Relaxed structures: AgCuIn4

Films of AgCuIn4 with (100) faces were cut to different thicknesses. Each has the bulk's composition, and bare surfaces. The in-plane lattice was held at the bulk's, and all atoms relaxed.

The (100) surface of AgCuIn4 (I422), 6.8 Å film, relaxed in r2SCAN:
12
Lattice="5.3825 0 0 0 6.8328 0 0 0 18.528" pbc="T T F"
In 4.324 1.27 6.47
In 1.058 5.563 6.47
Ag 2.691 3.416 7.536
Cu 0 3.416 7.938
In 1.348 1.106 8.539
In 4.034 5.727 8.539
In 4.04 2.31 9.989
In 1.343 4.522 9.989
Cu 2.691 0 10.59
Ag 0 0 10.992
In 1.633 2.146 12.058
In 3.75 4.687 12.058

The (100) surface of AgCuIn4 (I422), 10.2 Å film, relaxed in r2SCAN:
18
Lattice="5.3825 0 0 0 6.8328 0 0 0 21.9143" pbc="T T F"
In 4.506 1.289 6.531
In 0.877 5.544 6.531
Ag 2.691 3.416 7.487
Cu 0 3.416 7.94
In 1.464 1.084 8.607
In 3.919 5.748 8.607
In 4.001 2.277 9.963
In 1.381 4.556 9.963
Ag 0 0 10.957
Cu 2.691 0 10.957
In 1.381 2.277 11.951
In 4.001 4.556 11.951
In 3.919 1.084 13.307
In 1.464 5.748 13.307
Cu 0 3.416 13.974
Ag 2.691 3.416 14.427
In 0.877 1.289 15.383
In 4.506 5.544 15.383

The (100) surface of AgCuIn4 (I422), 13.5 Å film, relaxed in r2SCAN:
24
Lattice="5.3825 0 0 0 6.8328 0 0 0 25.3006" pbc="T T F"
In 4.472 1.31 6.445
In 0.91 5.523 6.445
Ag 2.691 3.416 7.485
Cu 0 3.416 7.874
In 1.422 1.048 8.57
In 3.961 5.785 8.57
In 4.003 2.241 9.868
In 1.38 4.592 9.868
Cu 2.691 0 10.94
Ag 0 0 11.022
In 1.33 2.357 11.946
In 4.052 4.476 11.946
In 4.022 1.059 13.355
In 1.361 5.773 13.355
Ag 2.691 3.416 14.279
Cu 0 3.416 14.361
In 1.311 1.176 15.432
In 4.071 5.657 15.432
In 4.113 2.369 16.73
In 1.27 4.464 16.73
Cu 2.691 0 17.427
Ag 0 0 17.816
In 1.781 2.107 18.855
In 3.602 4.726 18.855
